Relaxed structures: Na7Al3O8

One point defect at a time was put into Na7Al3O8: Al vacancy (site 3 of 3); Li interstitial. The perfect cell has 36 atoms. Its lattice was held, and the atoms relaxed.

Na7Al3O8 (P-1), relaxed in r2SCAN+rVV10:
{"group": "P-1", "cell": {"a": 5.816, "b": 7.904, "c": 11.218, "alpha": 69.38, "beta": 77.21, "gamma": 70.91}, "sites": [["Al", "2i", 0.0426, 0.3196, 0.3557], ["Al", "2i", 0.0666, 0.8368, 0.8623], ["Al", "2i", 0.168, 0.2545, 0.8426], ["Na", "2i", 0.1469, 0.7701, 0.3317], ["Na", "2i", 0.2575, 0.454, 0.0559], ["Na", "2i", 0.2753, 0.9308, 0.5496], ["Na", "2i", 0.339, 0.8538, 0.0484], ["Na", "2i", 0.3741, 0.3553, 0.557], ["Na", "2i", 0.4512, 0.0684, 0.2388], ["Na", "2i", 0.4759, 0.5611, 0.7276], ["O", "2i", 0.0251, 0.1609, 0.2775], ["O", "2i", 0.0502, 0.5421, 0.238], ["O", "2i", 0.0703, 0.0683, 0.8383], ["O", "2i", 0.1602, 0.227, 0.0079], ["O", "2i", 0.222, 0.663, 0.535], ["O", "2i", 0.3236, 0.2152, 0.4189], ["O", "2i", 0.3594, 0.6966, 0.8938], ["O", "2i", 0.4678, 0.2405, 0.7697]]}

A neutral Al vacancy (site 3 of 3) in Na7Al3O8 (P-1), 36-atom cell, spin-polarized, relaxed in r2SCAN:
35
Lattice="5.8361 -0.0007 0.006 2.5838 7.4961 -0.001 0.063 4.1678 10.4652" pbc="T T T"
O 1.96 1.546 0.052
O 7.033 5.72 0.095
Na 4.363 0.914 0.392
Na 5.624 3.965 0.547
O 3.675 4.829 1.176
Al 2.275 5.795 1.488
Al 1.32 1.369 1.694
O 2.844 7.464 1.72
O 2.865 1.038 2.444
O 6.237 2.678 2.447
Na 5.053 6.173 2.469
Na 3.626 3.278 2.88
O 7.194 5.412 2.944
Na 7.351 7.964 3.543
Al 6.491 3.938 3.727
O 4.959 4.472 4.401
Na 4.605 8.743 4.593
Na 2.865 5.433 4.806
O 1.859 3.407 4.853
O 6.506 8.267 5.636
Na 3.88 3.027 5.928
Na 5.521 6.117 5.917
O 3.496 7.334 5.902
Al 1.969 7.794 6.66
Na 1.141 3.778 6.984
O 1.776 6.053 6.988
Na 4.787 8.426 7.612
O 2.204 8.915 7.997
O 5.523 10.48 8.169
Na 3.374 5.362 8.355
O 5.393 4.244 8.548
Al 7.124 10.231 8.812
O 4.73 6.926 9.385
Na 4.029 11.025 9.834
Na 2.703 7.81 9.954

A neutral Al vacancy (site 3 of 3) in Na7Al3O8 (P-1), 36-atom cell, spin-polarized, relaxed in PBEsol:
35
Lattice="5.8568 -0.0058 0.0059 2.5864 7.5232 -0.0012 0.0594 4.1837 10.4958" pbc="T T T"
O 1.939 1.625 0.019
O 7.145 5.85 0.059
Na 5.67 4.013 0.496
Na 4.291 0.971 0.572
O 3.718 4.86 1.223
Al 2.325 5.861 1.494
Al 1.366 1.425 1.681
O 2.873 7.537 1.739
O 6.27 2.736 2.412
O 2.882 1.059 2.496
Na 5.084 6.237 2.485
Na 3.683 3.285 2.899
O 7.227 5.474 2.935
Na 7.362 7.954 3.592
Al 6.553 3.97 3.7
O 5.03 4.472 4.438
Na 4.625 8.755 4.618
O 1.939 3.422 4.797
Na 2.906 5.465 4.815
O 6.502 8.265 5.689
Na 3.952 3.024 5.946
O 3.507 7.364 5.951
Na 5.499 6.023 6.095
Al 1.947 7.761 6.703
Na 1.191 3.721 6.892
O 1.793 6.011 6.98
Na 4.805 8.36 7.693
O 2.137 8.886 8.056
O 5.291 4.202 8.214
O 5.427 10.441 8.265
Na 3.297 5.367 8.452
Al 7.082 10.243 8.794
O 4.76 6.81 9.465
Na 3.855 11.262 9.764
Na 2.765 7.869 10.014

A neutral Al vacancy (site 3 of 3) in Na7Al3O8 (P-1), 36-atom cell, spin-polarized, relaxed in r2SCAN+rVV10:
35
Lattice="5.8159 0.0034 0.0122 2.5802 7.4711 0.0021 0.077 4.1533 10.4216" pbc="T T T"
O 1.955 1.546 0.035
O 7.006 5.704 0.11
Na 4.363 0.919 0.39
Na 5.614 3.944 0.539
O 3.67 4.804 1.17
Al 2.275 5.772 1.49
Al 1.327 1.368 1.68
O 2.855 7.435 1.716
O 2.876 1.04 2.422
O 6.217 2.676 2.44
Na 5.043 6.155 2.463
Na 3.628 3.261 2.873
O 7.177 5.405 2.955
Na 7.343 7.931 3.545
Al 6.472 3.928 3.726
O 4.941 4.461 4.398
Na 4.596 8.706 4.565
O 1.857 3.386 4.843
Na 2.858 5.411 4.795
O 6.48 8.245 5.626
Na 3.869 3.021 5.91
Na 5.499 6.093 5.925
O 3.487 7.307 5.867
Al 1.969 7.772 6.635
Na 1.136 3.759 6.963
O 1.772 6.033 6.969
Na 4.778 8.41 7.564
O 2.229 8.903 7.96
O 5.518 10.451 8.14
Na 3.359 5.347 8.334
O 5.387 4.253 8.537
Al 7.116 10.21 8.787
O 4.741 6.905 9.325
Na 4.04 10.975 9.81
Na 2.718 7.787 9.906

A neutral Li interstitial in Na7Al3O8 (P-1), 36-atom cell, relaxed in r2SCAN:
37
Lattice="5.8361 -0.0007 0.006 2.5838 7.4961 -0.001 0.063 4.1678 10.4652" pbc="T T T"
O 6.895 5.773 0.098
Na 4.089 0.947 0.548
Na 5.643 3.916 0.541
O 3.681 4.882 1.068
Al 2.255 5.798 1.398
Al 1.229 1.384 1.673
O 2.762 7.465 1.705
O 6.119 2.656 2.487
Na 4.952 6.152 2.5
O 2.72 1.059 2.552
Na 3.742 3.308 2.744
O 7.249 5.348 2.895
Na 7.122 7.572 3.372
Al 6.554 3.92 3.691
O 5.057 4.46 4.43
Li 5.443 9.057 4.411
Na 3.115 8.855 4.628
O 1.942 3.214 4.76
Na 2.985 5.395 4.756
O 6.796 8.318 5.489
Na 5.541 6.28 5.766
Na 4.036 3.067 5.978
O 3.526 7.179 6.141
Al 1.993 7.723 6.803
Na 1.215 3.656 6.954
O 1.245 6.313 7.572
Na 4.843 8.402 7.689
Na 3.455 5.491 8.032
O 2.315 9.004 7.997
O 5.724 10.646 8.076
O 5.764 4.165 8.79
Al 7.251 10.287 8.842
Al 6.262 5.828 9.065
O 4.838 6.754 9.409
Na 2.877 7.742 9.903
Na 4.394 10.74 9.938
O 1.618 5.869 10.411

A neutral Li interstitial in Na7Al3O8 (P-1), 36-atom cell, relaxed in PBEsol:
37
Lattice="5.8568 -0.0058 0.0059 2.5864 7.5232 -0.0012 0.0594 4.1837 10.4958" pbc="T T T"
O 6.904 5.795 0.1
Na 5.658 3.928 0.536
Na 4.103 0.948 0.557
O 3.69 4.905 1.063
Al 2.256 5.822 1.399
Al 1.23 1.392 1.681
O 2.758 7.497 1.717
O 6.131 2.666 2.488
Na 4.957 6.174 2.504
O 2.725 1.063 2.569
Na 3.745 3.326 2.743
O 7.272 5.367 2.907
Na 7.133 7.593 3.383
Al 6.571 3.93 3.699
O 5.068 4.479 4.441
Li 5.458 9.095 4.426
Na 3.119 8.89 4.649
O 1.944 3.225 4.775
Na 2.985 5.418 4.772
O 6.81 8.344 5.505
Na 5.553 6.297 5.783
Na 4.065 3.076 5.999
O 3.532 7.203 6.157
Al 1.991 7.749 6.824
Na 1.226 3.668 6.971
O 1.244 6.326 7.589
Na 4.858 8.426 7.714
O 2.318 9.03 8.027
Na 3.463 5.506 8.058
O 5.741 10.68 8.093
O 5.793 4.167 8.809
Al 7.271 10.317 8.868
Al 6.281 5.839 9.094
O 4.847 6.767 9.439
Na 2.883 7.765 9.934
Na 4.404 10.775 9.959
O 1.624 5.889 10.442

A neutral Li interstitial in Na7Al3O8 (P-1), 36-atom cell, relaxed in r2SCAN+rVV10:
37
Lattice="5.8159 0.0034 0.0122 2.5802 7.4711 0.0021 0.077 4.1533 10.4216" pbc="T T T"
O 6.852 5.769 0.119
Na 4.077 0.944 0.541
Na 5.624 3.905 0.545
O 3.667 4.859 1.07
Al 2.246 5.778 1.4
Al 1.233 1.384 1.662
O 2.764 7.441 1.698
O 6.096 2.655 2.479
Na 4.939 6.136 2.494
O 2.715 1.059 2.551
Na 3.726 3.294 2.746
O 7.226 5.345 2.907
Na 7.107 7.561 3.365
Al 6.531 3.912 3.688
O 5.033 4.448 4.422
Li 5.425 9.019 4.416
Na 3.111 8.824 4.592
O 1.939 3.201 4.748
Na 2.976 5.384 4.747
O 6.785 8.296 5.477
Na 5.542 6.257 5.744
Na 4.028 3.062 5.957
O 3.543 7.169 6.105
Al 2.009 7.696 6.774
Na 1.214 3.645 6.927
O 1.273 6.268 7.522
Na 4.845 8.386 7.653
Na 3.469 5.469 8.002
O 2.324 8.966 7.978
O 5.712 10.61 8.047
O 5.748 4.154 8.766
Al 7.235 10.252 8.819
Al 6.266 5.811 9.026
O 4.848 6.746 9.365
Na 2.891 7.714 9.863
Na 4.395 10.703 9.91
O 1.648 5.844 10.359
